Relaxed structures: NbS2

Sheets with different numbers of (0001) layers were taken from layered NbS2, stacked as in the bulk. Each sheet stands free in vacuum, and its atoms and in-plane lattice relaxed.

NbS2 (P63mc), relaxed in PBE+D3(BJ) (GPAW):
{"group": "P6_3mc", "cell": {"a": 3.315, "c": 11.69}, "sites": [["Nb", "2b", "1/3", "2/3", 0.6251], ["S", "2a", 0, 0, 0.4918], ["S", "2b", "1/3", "2/3", 0.2581]]}

A sheet of NbS2 (P63mc), 1 layer, relaxed in PBE+D3(BJ) (GPAW):
3
Lattice="3.3346 0 0 -1.6673 2.8878 0 0 0 16.1112" pbc="T T F"
S 0 0 6.506
Nb 0 1.925 8.056
S 1.667 0.963 9.606

A sheet of NbS2 (P63mc), 2 layers, relaxed in PBE+D3(BJ) (GPAW):
6
Lattice="3.3247 0 0 -1.6624 2.8793 0 0 0 21.9607" pbc="T T F"
S 0 0 6.49
Nb 0 1.92 8.048
S 1.662 0.96 9.596
S 0 0 12.364
Nb 1.662 0.96 13.914
S 0 1.92 15.472

A sheet of NbS2 (P63mc), 3 layers, relaxed in PBE+D3(BJ) (GPAW):
9
Lattice="3.321 0 0 -1.6605 2.8761 0 0 0 27.8101" pbc="T T F"
S 0 0 6.484
Nb 0 1.917 8.045
S 1.661 0.959 9.593
S 0 0 12.349
Nb 1.661 0.959 13.905
S 0 1.917 15.457
S 0 0 18.217
Nb 0 1.917 19.769
S 1.661 0.959 21.328

A sheet of NbS2 (P63mc), 4 layers, relaxed in PBE+D3(BJ) (GPAW):
12
Lattice="3.3191 0 0 -1.6596 2.8744 0 0 0 33.6596" pbc="T T F"
S 0 0 6.476
Nb 0 1.916 8.037
S 1.66 0.958 9.587
S 0 0 12.344
Nb 1.66 0.958 13.901
S 0 1.916 15.453
S 0 0 18.203
Nb 0 1.916 19.759
S 1.66 0.958 21.313
S 0 0 24.074
Nb 1.66 0.958 25.626
S 0 1.916 27.187
